TaTi2IrO8 (Pmmm)

This crystal was modelled from TaNb3O8 (Pmmm; itself made from NbO2 by substitution) by replacing 66.7% of the Nb by Ti in an ordered pattern, then replacing Nb by Ir.

VASP relaxed the cell in r2SCAN, with PBE PAW potentials (O, Ti_sv, Ta_pv, Ir), a 520 eV cutoff, Gaussian smearing of 0.1 eV. That geometry also served for LDA (Quantum ESPRESSO). A copy was also relaxed with PBEsol (VASP) and the machine-learned potential PET-OMat-S.

Computing times, on virtual CPUs of a shared Intel Xeon server
Method | k-points | One run
r2SCAN (VASP) | 10×5×5 | not given
r2SCAN (GPAW) | 10×5×5 | 5.6 min on 8 CPUs
PBEsol (VASP) | 10×5×5 | not given
LDA (Quantum ESPRESSO) | 10×5×5 | not given
SCAN (VASP) | 10×5×5 | not given
HSE06 (VASP) | 6×3×3 | not given
PET-OMat-S | n/a | under 1 s on 1 CPU
One run is the wall time to compute the 12-atom cell from scratch, at fixed geometry with those k-points, plus any analysis of its bands, orbitals and charges, which differs between methods.

The density of states is a broadened average over interpolated bands, and can be 20% or more from the value at the Fermi level itself.

{"space_group": "Pmmm (No. 47)", "abc_angstrom": [3.066, 6.517, 6.571], "angles": [90, 90, 90], "sites": [["O", "2q", 0, 0, 0.3064], ["O", "2p", 0.5, 0.3015, 0.5], ["O", "2r", 0, 0.5, 0.206], ["O", "2o", 0.5, 0.1887, 0], ["Ti", "1a", 0, 0, 0], ["Ir", "1f", 0.5, 0.5, 0], ["Ti", "1g", 0, 0.5, 0.5], ["Ta", "1d", 0.5, 0, 0.5]]}

Property | Method and value
Formation energy (eV/atom) | r2SCAN gives −2.670, PBEsol gives −2.490
Volume per atom (Å³) | r2SCAN gives 10.94, PBEsol gives 10.82, PET-OMat-S gives 11.17
Bulk modulus (GPa) | PET-OMat-S gives 229
Density of states within 0.4 eV of E_F (states/eV per atom) | r2SCAN gives 0.23, PBEsol gives 0.32, LDA gives 0.33

It has no band gap in r2SCAN, and the states at the Fermi level are mainly Ir d and Ti d.

At 0 K, PET-OMat-S finds it unstable, with imaginary vibration at the zone centre (down to 183i cm⁻¹).